Computed properties of ThIrZn (P-62m)

This crystal was modelled from ThIrGa (P-62m) by replacing Ga by Zn.

Our DFT code relaxed the cell in r2SCAN, with our DFT code's soft PAW datasets, plane waves to 500 eV, Gaussian smearing of 0.1 eV. A copy was also relaxed with PBEsol (our DFT code) and the machine-learned potential MACE-MPA-0.

Computing times, on virtual CPUs of a shared Intel Xeon (Granite Rapids) server
Method | k-points | One run
r2SCAN (our DFT code) | 6×6×8 | 3.2 min on 1 CPU
r2SCAN (VASP) | 6×6×8 | not given
PBEsol (our DFT code) | 6×6×8 | 1.9 min on 1 CPU
LAK (VASP) | 6×6×8 | not given
MACE-MPA-0 | n/a | under 1 s on 1 CPU
One run is the wall time to compute the 9-atom cell from scratch, at fixed geometry with those k-points, plus any analysis of its bands, orbitals and charges, which differs between methods.

The density of states is a broadened average over interpolated bands, and can be 20% or more from the value at the Fermi level itself.

The crystal is hexagonal, P-62m (No. 189), with a = 7.298 Å, c = 3.988 Å. Its sites are Zn 3f (0, 0.7660, 0); Ir 2c (1/3, 2/3, 0), 1b (0, 0, 1/2); Th 3g (0, 0.4119, 1/2).

At 0 K, PBEsol finds no imaginary vibration at the zone centre.

Property | Method and value
Formation energy (eV/atom) | r2SCAN gives −0.798, PBEsol gives −0.699, MACE-MPA-0 gives −0.749
Volume per atom (Å³) | r2SCAN gives 20.44, PBEsol gives 19.86, MACE-MPA-0 gives 20.50
Bulk modulus (GPa) | MACE-MPA-0 gives 118
Density of states at E_F (states/eV per atom) | r2SCAN gives 0.64, PBEsol gives 0.66
Highest phonon at Γ (cm⁻¹) | PBEsol gives 184, MACE-MPA-0 gives 156

It has no band gap in r2SCAN.